Relaxed structures: Sr2MgB2S6

One point defect at a time was put into Sr2MgB2S6: S vacancy (3-fold site); Sr vacancy. The perfect cell has 33 atoms. Its lattice was held, and the atoms relaxed.

A neutral S vacancy (3-fold site) in Sr2MgB2S6 (C2/m), 33-atom cell, relaxed in PBEsol:
32
Lattice="-3.522 0 6.4798 7.4468 0 6.5779 -5.4844 9.4646 -0.0491" pbc="T T T"
S -1.241 1.538 1.196
Sr -4.103 6.285 1.368
B -5.962 9.411 1.588
S -4.287 9.389 2.273
Mg -1.906 9.39 3.147
Mg -1.721 3.109 3.195
S 0.795 3.006 4.312
S -4.803 6.438 4.29
B 2.52 3.127 4.825
B -3.067 6.389 4.8
S -2.284 1.574 5.021
S 3.644 1.708 4.961
S -2.222 4.8 5.076
S -2.179 7.945 5.173
Sr -5.176 9.379 5.175
S 3.187 4.76 5.333
Sr 0.411 6.069 5.322
S 0.89 1.447 7.817
Sr -1.997 2.792 7.821
S -5.095 7.719 7.782
S 0.679 7.81 7.828
S -4.492 4.666 7.865
Sr 3.639 0.111 7.966
S 0.423 4.543 8.038
B -3.965 6.367 8.235
B 1.526 3.106 8.253
S 3.225 3.316 8.811
S -2.439 6.826 9.061
Mg -0.005 6.319 9.811
B 4.6 0.051 10.719
S -0.441 7.984 11.59
Sr 2.476 3.518 11.717

A neutral Sr vacancy in Sr2MgB2S6 (C2/m), 33-atom cell, relaxed in PBEsol:
32
Lattice="-3.522 0 6.4798 7.4468 0 6.5779 -5.4844 9.4646 -0.0491" pbc="T T T"
S -0.711 1.479 1.521
B -5.847 9.227 1.847
Mg -1.859 3.032 3.142
S -4.502 8.933 3.117
S -4.541 6.843 3.506
Mg 3.818 0.021 3.641
S 0.729 3.292 4.262
B -3.047 6.555 4.588
B 2.455 3.172 4.771
S -2.476 4.864 4.868
Sr 0.27 6.371 5.006
S -2.194 1.567 5.157
S -2.289 7.918 5.438
S 3.106 1.658 5.537
Sr 0.493 0.311 5.929
Sr 3.48 5.952 7.339
S 0.693 4.713 7.514
S 0.882 7.814 7.645
S -4.83 4.647 7.664
Sr -2.045 3.553 7.783
S -5.193 7.72 8.124
B -4.093 6.274 8.155
B 1.412 3.226 8.314
S 0.267 1.811 8.423
S -2.368 6.358 8.653
S 3.061 3.422 9
Mg 0.058 6.365 9.457
S -2.772 9.353 10.754
S 0.113 4.573 11.177
B -1.069 9.441 11.277
S -0.091 7.913 11.485
Sr 2.39 2.679 11.815
